Relaxed structures: Pb2TiSnO6

In Pb2TiSnO6, every Sn atom was replaced by Si, Zr or Hf. Each began in the structure of Pb2TiSnO6, and the atoms and the lattice relaxed within its symmetry.

Pb2TiSiO6 (Fm-3m), relaxed in PBE (CP2K):
{"group": "Fm-3m", "cell": {"a": 7.723}, "sites": [["O", "24e", 0, 0, 0.2392], ["Pb", "8c", 0.25, 0.25, 0.25], ["Si", "4a", 0, 0, 0], ["Ti", "4b", 0, 0, 0.5]]}

Pb2TiHfO6 (I4mm), relaxed in PBEsol (VASP):
{"group": "I4mm", "cell": {"a": 5.656, "c": 8.186}, "sites": [["Hf", "2a", 0, 0, 0.7796], ["O", "2a", 0, 0, 0.0185], ["O", "2a", 0, 0, 0.5047], ["O", "8c", 0.2439, 0.2439, 0.25], ["Pb", "4b", 0, 0.5, 0.0541], ["Ti", "2a", 0, 0, 0.2792]]}
